Relaxed structures: MgZrAl

Films of MgZrAl with (10-10) faces were cut to different thicknesses. Each has the bulk's composition, and bare surfaces. Indices refer to the conventional cell of the ordered crystal (P-62m). The in-plane lattice was held at the bulk's, and all atoms relaxed.

The (10-10) surface of MgZrAl (P-62m), 6.8 Å film, relaxed in r2SCAN:
9
Lattice="7.888 0 0 0 3.32 0 0 0 18.17" pbc="T T F"
Zr 2.347 1.66 6.555
Al 0.077 0 6.864
Mg 5.037 0 6.95
Mg 1.743 0 9.085
Al 3.993 1.66 9.085
Zr 6.949 1.66 9.085
Mg 5.037 0 11.22
Al 0.077 0 11.306
Zr 2.347 1.66 11.615

The (10-10) surface of MgZrAl (P-62m), 6.8 Å film, relaxed in PBEsol:
9
Lattice="7.8554 0 0 0 3.2841 0 0 0 18.17" pbc="T T F"
Zr 2.35 1.642 6.58
Al 0.075 0 6.873
Mg 5.031 0 6.945
Mg 1.715 0 9.085
Al 3.969 1.642 9.085
Zr 6.9 1.642 9.085
Mg 5.031 0 11.225
Al 0.075 0 11.297
Zr 2.35 1.642 11.59

The (10-10) surface of MgZrAl (P-62m), 13.6 Å film, relaxed in r2SCAN:
18
Lattice="7.888 0 0 0 3.32 0 0 0 24.9729" pbc="T T F"
Zr 2.357 1.66 6.557
Al 0.09 0 6.832
Mg 5.051 0 6.889
Al 3.978 1.66 9.005
Zr 6.939 1.66 9.031
Mg 1.716 0 9.114
Mg 5.05 0 11.007
Al 7.875 0 11.337
Zr 2.44 1.66 11.69
Zr 6.384 1.66 13.283
Al 3.931 0 13.636
Mg 1.106 0 13.966
Mg 5.66 0 15.859
Zr 2.995 1.66 15.942
Al 0.034 1.66 15.968
Mg 1.107 0 18.084
Al 4.034 0 18.141
Zr 6.301 1.66 18.416

The (10-10) surface of MgZrAl (P-62m), 13.6 Å film, relaxed in PBEsol:
18
Lattice="7.8554 0 0 0 3.2841 0 0 0 24.9729" pbc="T T F"
Zr 2.357 1.642 6.592
Al 0.088 0 6.861
Mg 5.043 0 6.89
Al 3.961 1.642 9.018
Mg 1.698 0 9.13
Zr 6.9 1.642 9.051
Mg 5.03 0 11.022
Al 7.84 0 11.341
Zr 2.433 1.642 11.69
Zr 6.36 1.642 13.283
Al 3.912 0 13.632
Mg 1.102 0 13.951
Mg 5.626 0 15.843
Zr 2.972 1.642 15.922
Al 0.033 1.642 15.955
Mg 1.116 0 18.083
Al 4.016 0 18.112
Zr 6.284 1.642 18.381

The (10-10) surface of MgZrAl (P-62m), 20.4 Å film, relaxed in r2SCAN:
27
Lattice="7.888 0 0 0 3.32 0 0 0 31.7759" pbc="T T F"
Zr 2.359 1.66 6.545
Al 0.093 0 6.82
Mg 5.053 0 6.875
Al 3.981 1.66 8.99
Zr 6.941 1.66 9.016
Mg 1.719 0 9.102
Mg 5.06 0 10.992
Al 7.878 0 11.329
Zr 2.452 1.66 11.675
Zr 6.373 1.66 13.287
Al 3.936 0 13.616
Mg 1.116 0 13.936
Mg 5.629 0 15.888
Zr 3.001 1.66 15.888
Al 7.881 1.66 15.888
Mg 1.116 0 17.84
Al 3.936 0 18.16
Zr 6.373 1.66 18.489
Zr 2.452 1.66 20.101
Al 7.878 0 20.447
Mg 5.06 0 20.784
Mg 1.719 0 22.674
Al 3.981 1.66 22.786
Zr 6.941 1.66 22.76
Mg 5.053 0 24.901
Al 0.093 0 24.956
Zr 2.359 1.66 25.231

The (10-10) surface of MgZrAl (P-62m), 20.4 Å film, relaxed in PBEsol:
27
Lattice="7.8554 0 0 0 3.2841 0 0 0 31.7759" pbc="T T F"
Zr 2.359 1.642 6.594
Al 0.091 0 6.862
Mg 5.047 0 6.891
Al 3.965 1.642 9.017
Mg 1.701 0 9.131
Zr 6.904 1.642 9.05
Mg 5.041 0 11.02
Al 7.844 0 11.347
Zr 2.445 1.642 11.687
Zr 6.348 1.642 13.301
Al 3.919 0 13.627
Mg 1.113 0 13.936
Mg 5.596 0 15.888
Zr 2.979 1.642 15.888
Al 7.847 1.642 15.888
Mg 1.113 0 17.84
Al 3.919 0 18.149
Zr 6.348 1.642 18.475
Zr 2.445 1.642 20.089
Al 7.844 0 20.429
Mg 5.041 0 20.756
Mg 1.701 0 22.645
Zr 6.904 1.642 22.726
Al 3.965 1.642 22.759
Al 0.091 0 24.914
Mg 5.047 0 24.885
Zr 2.359 1.642 25.182
